Relaxed structures: TaCuGa2

In TaCuGa2, every Ta atom was replaced by Ti, V or Hf. Each began in the structure of TaCuGa2, and the atoms and the lattice relaxed within its symmetry.

TaCuGa2 (P4/mmm), relaxed in r2SCAN+D3(BJ)-ATM (our DFT code):
{"group": "P4/mmm", "cell": {"a": 3.912, "c": 3.767}, "sites": [["Cu", "1c", 0.5, 0.5, 0], ["Ga", "2e", 0, 0.5, 0.5], ["Ta", "1a", 0, 0, 0]]}

TaCuGa2 (P4/mmm), relaxed in r2SCAN-L (VASP):
{"group": "P4/mmm", "cell": {"a": 3.938, "c": 3.786}, "sites": [["Cu", "1c", 0.5, 0.5, 0], ["Ga", "2e", 0, 0.5, 0.5], ["Ta", "1a", 0, 0, 0]]}

TaCuGa2 (P4/mmm), relaxed in BLYP (SIESTA):
{"group": "P4/mmm", "cell": {"a": 4.047, "c": 3.866}, "sites": [["Cu", "1c", 0.5, 0.5, 0], ["Ga", "2e", 0, 0.5, 0.5], ["Ta", "1a", 0, 0, 0]]}

TiCuGa2 (P4/mmm), relaxed in PBEsol (our DFT code):
{"group": "P4/mmm", "cell": {"a": 3.883, "c": 3.722}, "sites": [["Cu", "1c", 0.5, 0.5, 0], ["Ga", "2e", 0, 0.5, 0.5], ["Ti", "1a", 0, 0, 0]]}

TiCuGa2 (P4/mmm), relaxed in LDA (VASP):
{"group": "P4/mmm", "cell": {"a": 3.845, "c": 3.68}, "sites": [["Cu", "1c", 0.5, 0.5, 0], ["Ga", "2e", 0, 0.5, 0.5], ["Ti", "1a", 0, 0, 0]]}

TiCuGa2 (P4/mmm), relaxed in r2SCAN+D3(BJ)-ATM (our DFT code):
{"group": "P4/mmm", "cell": {"a": 3.886, "c": 3.731}, "sites": [["Cu", "1c", 0.5, 0.5, 0], ["Ga", "2e", 0, 0.5, 0.5], ["Ti", "1a", 0, 0, 0]]}

TiCuGa2 (P4/mmm), relaxed in r2SCAN-L (VASP):
{"group": "P4/mmm", "cell": {"a": 3.91, "c": 3.75}, "sites": [["Cu", "1c", 0.5, 0.5, 0], ["Ga", "2e", 0, 0.5, 0.5], ["Ti", "1a", 0, 0, 0]]}

TiCuGa2 (P4/mmm), relaxed in HSE06 (our DFT code):
{"group": "P4/mmm", "cell": {"a": 3.918, "c": 3.762}, "sites": [["Cu", "1c", 0.5, 0.5, 0], ["Ga", "2e", 0, 0.5, 0.5], ["Ti", "1a", 0, 0, 0]]}

TiCuGa2 (P4/mmm), relaxed in BLYP (SIESTA):
{"group": "P4/mmm", "cell": {"a": 4.022, "c": 3.842}, "sites": [["Cu", "1c", 0.5, 0.5, 0], ["Ga", "2e", 0, 0.5, 0.5], ["Ti", "1a", 0, 0, 0]]}

VCuGa2 (P4/mmm), relaxed in LDA (VASP):
{"group": "P4/mmm", "cell": {"a": 3.792, "c": 3.553}, "sites": [["Cu", "1c", 0.5, 0.5, 0], ["Ga", "2e", 0, 0.5, 0.5], ["V", "1a", 0, 0, 0]]}

VCuGa2 (P4/mmm), relaxed in r2SCAN+D3(BJ)-ATM (our DFT code):
{"group": "P4/mmm", "cell": {"a": 3.829, "c": 3.598}, "sites": [["Cu", "1c", 0.5, 0.5, 0], ["Ga", "2e", 0, 0.5, 0.5], ["V", "1a", 0, 0, 0]]}

VCuGa2 (P4/mmm), relaxed in r2SCAN-L (VASP):
{"group": "P4/mmm", "cell": {"a": 3.858, "c": 3.62}, "sites": [["Cu", "1c", 0.5, 0.5, 0], ["Ga", "2e", 0, 0.5, 0.5], ["V", "1a", 0, 0, 0]]}

VCuGa2 (P4/mmm), relaxed in BLYP (SIESTA):
{"group": "P4/mmm", "cell": {"a": 3.97, "c": 3.707}, "sites": [["Cu", "1c", 0.5, 0.5, 0], ["Ga", "2e", 0, 0.5, 0.5], ["V", "1a", 0, 0, 0]]}

HfCuGa2 (P4/mmm), relaxed in PBEsol (our DFT code):
{"group": "P4/mmm", "cell": {"a": 3.972, "c": 3.897}, "sites": [["Cu", "1c", 0.5, 0.5, 0], ["Ga", "2e", 0, 0.5, 0.5], ["Hf", "1a", 0, 0, 0]]}

HfCuGa2 (P4/mmm), relaxed in LDA (VASP):
{"group": "P4/mmm", "cell": {"a": 3.933, "c": 3.857}, "sites": [["Cu", "1c", 0.5, 0.5, 0], ["Ga", "2e", 0, 0.5, 0.5], ["Hf", "1a", 0, 0, 0]]}

HfCuGa2 (P4/mmm), relaxed in r2SCAN+D3(BJ)-ATM (our DFT code):
{"group": "P4/mmm", "cell": {"a": 3.978, "c": 3.905}, "sites": [["Cu", "1c", 0.5, 0.5, 0], ["Ga", "2e", 0, 0.5, 0.5], ["Hf", "1a", 0, 0, 0]]}

HfCuGa2 (P4/mmm), relaxed in r2SCAN-L (VASP):
{"group": "P4/mmm", "cell": {"a": 4.002, "c": 3.917}, "sites": [["Cu", "1c", 0.5, 0.5, 0], ["Ga", "2e", 0, 0.5, 0.5], ["Hf", "1a", 0, 0, 0]]}

HfCuGa2 (P4/mmm), relaxed in HSE06 (our DFT code):
{"group": "P4/mmm", "cell": {"a": 4.019, "c": 3.947}, "sites": [["Cu", "1c", 0.5, 0.5, 0], ["Ga", "2e", 0, 0.5, 0.5], ["Hf", "1a", 0, 0, 0]]}

HfCuGa2 (P4/mmm), relaxed in BLYP (SIESTA):
{"group": "P4/mmm", "cell": {"a": 4.106, "c": 4.011}, "sites": [["Cu", "1c", 0.5, 0.5, 0], ["Ga", "2e", 0, 0.5, 0.5], ["Hf", "1a", 0, 0, 0]]}

HfCuGa2 (P4/mmm), held on the lattice of TaCuGa2, relaxed in r2SCAN (our DFT code):
{"group": "P4/mmm", "cell": {"a": 3.926, "c": 3.778}, "sites": [["Cu", "1c", 0.5, 0.5, 0], ["Ga", "2e", 0, 0.5, 0.5], ["Hf", "1a", 0, 0, 0]]}

HfCuGa2 (P4/mmm), held on the lattice of TaCuGa2, relaxed in PBEsol (our DFT code):
{"group": "P4/mmm", "cell": {"a": 3.912, "c": 3.76}, "sites": [["Cu", "1c", 0.5, 0.5, 0], ["Ga", "2e", 0, 0.5, 0.5], ["Hf", "1a", 0, 0, 0]]}

HfCuGa2 (P4/mmm), held on the lattice of TaCuGa2, relaxed in LDA (VASP):
{"group": "P4/mmm", "cell": {"a": 3.88, "c": 3.728}, "sites": [["Cu", "1c", 0.5, 0.5, 0], ["Ga", "2e", 0, 0.5, 0.5], ["Hf", "1a", 0, 0, 0]]}

HfCuGa2 (P4/mmm), held on the lattice of TaCuGa2, relaxed in r2SCAN+D3(BJ)-ATM (our DFT code):
{"group": "P4/mmm", "cell": {"a": 3.912, "c": 3.767}, "sites": [["Cu", "1c", 0.5, 0.5, 0], ["Ga", "2e", 0, 0.5, 0.5], ["Hf", "1a", 0, 0, 0]]}

HfCuGa2 (P4/mmm), held on the lattice of TaCuGa2, relaxed in r2SCAN-L (VASP):
{"group": "P4/mmm", "cell": {"a": 3.938, "c": 3.786}, "sites": [["Cu", "1c", 0.5, 0.5, 0], ["Ga", "2e", 0, 0.5, 0.5], ["Hf", "1a", 0, 0, 0]]}

HfCuGa2 (P4/mmm), held on the lattice of TaCuGa2, relaxed in HSE06 (our DFT code):
{"group": "P4/mmm", "cell": {"a": 3.946, "c": 3.782}, "sites": [["Cu", "1c", 0.5, 0.5, 0], ["Ga", "2e", 0, 0.5, 0.5], ["Hf", "1a", 0, 0, 0]]}

HfCuGa2 (P4/mmm), held on the lattice of TaCuGa2, relaxed in BLYP (SIESTA):
{"group": "P4/mmm", "cell": {"a": 4.047, "c": 3.866}, "sites": [["Cu", "1c", 0.5, 0.5, 0], ["Ga", "2e", 0, 0.5, 0.5], ["Hf", "1a", 0, 0, 0]]}
